Relaxed structures: GaAlO3

One point defect at a time was put into GaAlO3: O vacancy (next to 3 Al); Al vacancy (4-fold site); O interstitial. The perfect cell has 30 atoms. Its lattice was held, and the atoms relaxed.

A neutral O vacancy (next to 3 Al) in GaAlO3 (Cm), 30-atom cell, relaxed in PBEsol (VASP):
29
Lattice="-1.3631 2.9828 5.5577 -4.6702 1.4914 -5.5544 -6.0333 -4.4741 0.0034" pbc="T T T"
O -5.02 0.006 -4.132
Al -9.25 -1.43 -3.742
O -7.409 -1.503 -3.181
O -3.395 1.494 -2.497
O -9.427 0.002 -2.416
Ga -7.471 -2.99 -1.778
Ga -7.501 0.003 -1.764
O -5.567 -0.005 -1.41
O -5.563 2.997 -1.396
Al -4.636 -1.506 -1.115
Al -4.632 1.497 -1.137
Al -10.608 -0.005 -0.94
O -7.897 -1.501 -0.622
O -1.893 0.003 -0.63
O -7.906 1.498 -0.617
O -4.259 -1.479 0.624
O -4.255 1.472 0.605
Ga -7.382 -1.489 1.133
Ga -1.363 0.002 1.119
Ga -7.39 1.491 1.131
O -6.384 -2.989 1.433
O -6.389 0.004 1.451
Al -4.561 0 1.769
Al -4.567 2.941 1.762
O -8.775 -1.482 2.37
O -2.724 0.002 2.39
O -4.757 1.493 3.111
Ga -2.806 1.495 3.786
O -6.927 -0.023 4.178

A neutral Al vacancy (4-fold site) in GaAlO3 (Cm), 30-atom cell, spin-polarized, relaxed in PBEsol (VASP):
29
Lattice="-1.3631 2.9828 5.5577 -4.6702 1.4914 -5.5544 -6.0333 -4.4741 0.0034" pbc="T T T"
O -5.01 -0.02 -4.054
Al -9.2 -1.509 -3.802
O -7.384 -1.474 -3.195
O -3.269 1.502 -2.569
O -9.417 0.001 -2.452
Ga -7.509 0.007 -1.772
Ga -7.544 -2.98 -1.732
O -5.649 -0.038 -1.435
O -5.672 3.038 -1.435
Al -10.68 -0.022 -1.163
Al -4.652 -1.468 -1.127
O -7.874 -1.48 -0.595
O -1.799 -0.009 -0.564
O -7.954 1.482 -0.606
O -4.283 -1.503 0.607
O -10.304 -0.004 0.564
O -4.162 1.494 0.743
Ga -7.376 -1.486 1.15
Ga -7.382 1.489 1.114
Ga -1.325 0 1.202
O -6.359 0.012 1.409
O -6.385 -2.972 1.547
Al -4.559 -0.038 1.767
Al -4.546 3.026 1.786
O -8.758 -1.516 2.368
O -2.75 0.001 2.375
O -4.747 1.499 3.159
Ga -2.867 1.476 3.795
O -6.947 0.002 4.136

A neutral O interstitial in GaAlO3 (Cm), 30-atom cell, relaxed in PBEsol (VASP):
31
Lattice="-1.3631 2.9828 5.5577 -4.6702 1.4914 -5.5544 -6.0333 -4.4741 0.0034" pbc="T T T"
O -5.049 -0.015 -4.043
Al -9.236 -1.379 -3.701
O -7.393 -1.508 -3.218
O -9.354 0.046 -2.497
O -3.351 1.534 -2.347
Ga -7.425 -3.004 -1.791
Ga -7.389 0.038 -1.814
O -5.49 0.043 -1.401
O -5.526 3.009 -1.375
Al -10.567 -0.018 -1.179
Al -4.645 -1.492 -1.104
Al -4.595 1.53 -1.053
O -7.543 -1.501 -0.697
O -7.781 1.528 -0.66
O -1.823 0.018 -0.599
O -9.308 -0.404 0.094
O -4.226 -1.487 0.608
O -4.257 1.513 0.68
O -10.571 0.028 0.795
Ga -7.428 -1.456 1.116
Ga -1.307 0.021 1.142
Ga -7.38 1.477 1.104
O -6.389 -2.938 1.506
O -6.374 0.001 1.462
Al -4.533 0.005 1.75
Al -4.619 2.917 1.915
O -8.77 -1.494 2.418
O -2.696 0.026 2.374
O -4.738 1.489 3.163
Ga -2.769 1.519 3.797
O -6.846 -0.044 4.146
